Relaxed structures: Li2GaAlO4

Biaxial strain was applied to Li2GaAlO4 in the (001) plane. Positive strain is tensile. Indices refer to the conventional cell of the ordered crystal (C2/m). The atoms and the rest of the lattice relaxed, so that the only stress is the imposed one.

Li2GaAlO4 (C2/m), +1% biaxial strain in the (001) plane, relaxed in PBE (Quantum ESPRESSO):
{"group": "C2/m", "cell": {"a": 9.881, "b": 2.909, "c": 4.985, "beta": 100.4}, "sites": [["Al", "2b", 0, 0.5, 0], ["Ga", "2c", 0, 0, 0.5], ["Li", "4i", 0.2494, 0, 0.2466], ["O", "4i", 0.108, 0, 0.8808], ["O", "4i", 0.1105, 0.5, 0.3617]]}

Li2GaAlO4 (C2/m), +2% biaxial strain in the (001) plane, relaxed in PBE (Quantum ESPRESSO):
{"group": "C2/m", "cell": {"a": 9.979, "b": 2.937, "c": 4.966, "beta": 101.19}, "sites": [["Al", "2b", 0, 0.5, 0], ["Ga", "2c", 0, 0, 0.5], ["Li", "4i", 0.2492, 0, 0.2479], ["O", "4i", 0.1072, 0, 0.883], ["O", "4i", 0.1099, 0.5, 0.3644]]}

Li2GaAlO4 (C2/m), +3% biaxial strain in the (001) plane, relaxed in PBE (Quantum ESPRESSO):
{"group": "C2/m", "cell": {"a": 10.077, "b": 2.966, "c": 4.949, "beta": 102.03}, "sites": [["Al", "2b", 0, 0.5, 0], ["Ga", "2c", 0, 0, 0.5], ["Li", "4i", 0.249, 0, 0.2492], ["O", "4i", 0.1064, 0, 0.8854], ["O", "4i", 0.1093, 0.5, 0.3672]]}

Li2GaAlO4 (C2/m), +3% biaxial strain in the (001) plane, other dimensions held, relaxed in PBE (Quantum ESPRESSO):
{"group": "C2/m", "cell": {"a": 10.076, "b": 2.966, "c": 5.01, "beta": 99.95}, "sites": [["Al", "2b", 0, 0.5, 0], ["Ga", "2c", 0, 0, 0.5], ["Li", "4i", 0.2484, 0, 0.2456], ["O", "4i", 0.1061, 0, 0.8788], ["O", "4i", 0.108, 0.5, 0.3593]]}
